Relaxed structures: TaSiC2

One point defect at a time was put into TaSiC2: Si vacancy (site 2 of 4); Si vacancy (site 4 of 4). The perfect cell has 48 atoms. Its lattice was held, and the atoms relaxed.

TaSiC2 (P3m1), relaxed in PBEsol (VASP):
{"group": "P3m1", "cell": {"a": 3.208, "c": 21.787}, "sites": [["C", "1a", 0, 0, 0.0113], ["C", "1a", 0, 0, 0.2408], ["C", "1a", 0, 0, 0.4906], ["C", "1a", 0, 0, 0.7631], ["C", "1b", "1/3", "2/3", 0.3548], ["C", "1b", "1/3", "2/3", 0.8978], ["C", "1c", "2/3", "1/3", 0.1258], ["C", "1c", "2/3", "1/3", 0.6258], ["Si", "1a", 0, 0, 0.0989], ["Si", "1a", 0, 0, 0.3285], ["Si", "1b", "1/3", "2/3", 0.9838], ["Si", "1c", "2/3", "1/3", 0.2135], ["Ta", "1a", 0, 0, 0.5871], ["Ta", "1a", 0, 0, 0.8562], ["Ta", "1b", "1/3", "2/3", 0.4534], ["Ta", "1c", "2/3", "1/3", 0.7208]]}

A neutral Si vacancy (site 2 of 4) in TaSiC2 (P3m1), 48-atom cell, relaxed in PBEsol (VASP):
{"group": "P31m", "cell": {"a": 5.556, "c": 21.787}, "sites": [["C", "1a", 0, 0, 0.2379], ["C", "1a", 0, 0, 0.4933], ["C", "1a", 0, 0, 0.7701], ["C", "1a", 0, 0, 0.9897], ["C", "2b", "1/3", "2/3", 0.0101], ["C", "2b", "1/3", "2/3", 0.2442], ["C", "2b", "1/3", "2/3", 0.4906], ["C", "2b", "1/3", "2/3", 0.7585], ["C", "3c", 0, 0.3386, 0.626], ["C", "3c", 0, 0.4112, 0.1309], ["C", "3c", 0, 0.6445, 0.8957], ["C", "3c", 0, 0.6695, 0.3563], ["Si", "1a", 0, 0, 0.3269], ["Si", "2b", "1/3", "2/3", 0.0971], ["Si", "2b", "1/3", "2/3", 0.3301], ["Si", "3c", 0, 0.3421, 0.214], ["Si", "3c", 0, 0.6632, 0.9828], ["Ta", "1a", 0, 0, 0.5904], ["Ta", "1a", 0, 0, 0.8679], ["Ta", "2b", "1/3", "2/3", 0.5866], ["Ta", "2b", "1/3", "2/3", 0.8524], ["Ta", "3c", 0, 0.3223, 0.7212], ["Ta", "3c", 0, 0.6699, 0.4537]]}

A neutral Si vacancy (site 4 of 4) in TaSiC2 (P3m1), 48-atom cell, relaxed in PBEsol (VASP):
{"group": "P31m", "cell": {"a": 5.556, "c": 21.787}, "sites": [["C", "1a", 0, 0, 0.1193], ["C", "1a", 0, 0, 0.6252], ["C", "2b", "1/3", "2/3", 0.1249], ["C", "2b", "1/3", "2/3", 0.6258], ["C", "3c", 0, 0.3279, 0.355], ["C", "3c", 0, 0.3327, 0.8978], ["C", "3c", 0, 0.6073, 0.2439], ["C", "3c", 0, 0.6658, 0.0111], ["C", "3c", 0, 0.6677, 0.7633], ["C", "3c", 0, 0.6682, 0.4906], ["Si", "2b", "1/3", "2/3", 0.2113], ["Si", "3c", 0, 0.3324, 0.9846], ["Si", "3c", 0, 0.6688, 0.1002], ["Si", "3c", 0, 0.669, 0.3272], ["Ta", "1a", 0, 0, 0.7205], ["Ta", "2b", "1/3", "2/3", 0.721], ["Ta", "3c", 0, 0.333, 0.4526], ["Ta", "3c", 0, 0.6661, 0.8568], ["Ta", "3c", 0, 0.6662, 0.5873]]}
